Relaxed structures: Ga2Al2SiO8

In Ga2Al2SiO8, every Si atom was replaced by Ge or Sn. Each began in the structure of Ga2Al2SiO8, and the atoms and the lattice relaxed within its symmetry.

Ga2Al2SiO8 (C2/m), relaxed in r2SCAN:
{"group": "C2/m", "cell": {"a": 12.127, "b": 2.906, "c": 9.174, "beta": 125.83}, "sites": [["Al", "4i", 0.0365, 0.5, 0.7207], ["Ga", "4i", 0.2386, 0, 0.6429], ["O", "4i", 0.0504, 0.5, 0.9227], ["O", "4i", 0.107, 0, 0.7028], ["O", "4i", 0.1413, 0.5, 0.46], ["O", "4i", 0.1576, 0, 0.2037], ["Si", "2a", 0, 0, 0]]}

Ga2Al2SiO8 (C2/m), relaxed in r2SCAN+D3(BJ):
{"group": "C2/m", "cell": {"a": 12.068, "b": 2.902, "c": 9.154, "beta": 125.82}, "sites": [["Al", "4i", 0.0373, 0.5, 0.7216], ["Ga", "4i", 0.2387, 0, 0.6424], ["O", "4i", 0.0516, 0.5, 0.9238], ["O", "4i", 0.1077, 0, 0.7032], ["O", "4i", 0.141, 0.5, 0.4594], ["O", "4i", 0.1574, 0, 0.2043], ["Si", "2a", 0, 0, 0]]}

Ga2Al2GeO8 (C2/m), relaxed in r2SCAN:
{"group": "C2/m", "cell": {"a": 12.063, "b": 2.965, "c": 9.265, "beta": 124.79}, "sites": [["Al", "4i", 0.0352, 0.5, 0.715], ["Ga", "4i", 0.2371, 0, 0.6386], ["Ge", "2a", 0, 0, 0], ["O", "4i", 0.0538, 0.5, 0.9181], ["O", "4i", 0.1022, 0, 0.6945], ["O", "4i", 0.1417, 0.5, 0.4587], ["O", "4i", 0.1657, 0, 0.2123]]}

Ga2Al2GeO8 (C2/m), relaxed in PBEsol:
{"group": "C2/m", "cell": {"a": 12.069, "b": 2.977, "c": 9.276, "beta": 124.58}, "sites": [["Al", "4i", 0.0346, 0.5, 0.7141], ["Ga", "4i", 0.2376, 0, 0.6388], ["Ge", "2a", 0, 0, 0], ["O", "4i", 0.0545, 0.5, 0.9186], ["O", "4i", 0.102, 0, 0.6941], ["O", "4i", 0.1424, 0.5, 0.4595], ["O", "4i", 0.1658, 0, 0.2126]]}

Ga2Al2SnO8 (C2/m), relaxed in r2SCAN+D3(BJ):
{"group": "C2/m", "cell": {"a": 11.906, "b": 3.051, "c": 9.446, "beta": 123.18}, "sites": [["Al", "4i", 0.0346, 0.5, 0.7066], ["Ga", "4i", 0.2347, 0, 0.6316], ["O", "4i", 0.0594, 0.5, 0.9086], ["O", "4i", 0.0961, 0, 0.6826], ["O", "4i", 0.1414, 0.5, 0.4558], ["O", "4i", 0.1774, 0, 0.2257], ["Sn", "2a", 0, 0, 0]]}

Ga2Al2GeO8 (C2/m), held on the lattice of Ga2Al2SiO8, relaxed in r2SCAN:
{"group": "C2/m", "cell": {"a": 12.128, "b": 2.906, "c": 9.174, "beta": 125.83}, "sites": [["Al", "4i", 0.0377, 0.5, 0.7177], ["Ga", "4i", 0.2351, 0, 0.6364], ["Ge", "2a", 0, 0, 0], ["O", "4i", 0.0559, 0.5, 0.9209], ["O", "4i", 0.1048, 0, 0.6964], ["O", "4i", 0.14, 0.5, 0.456], ["O", "4i", 0.1658, 0, 0.2133]]}

Ga2Al2GeO8 (C2/m), held on the lattice of Ga2Al2SiO8, relaxed in PBEsol:
{"group": "C2/m", "cell": {"a": 12.138, "b": 2.915, "c": 9.182, "beta": 125.62}, "sites": [["Al", "4i", 0.0369, 0.5, 0.7165], ["Ga", "4i", 0.2357, 0, 0.6368], ["Ge", "2a", 0, 0, 0], ["O", "4i", 0.0566, 0.5, 0.9213], ["O", "4i", 0.1046, 0, 0.6955], ["O", "4i", 0.1408, 0.5, 0.4566], ["O", "4i", 0.166, 0, 0.2132]]}
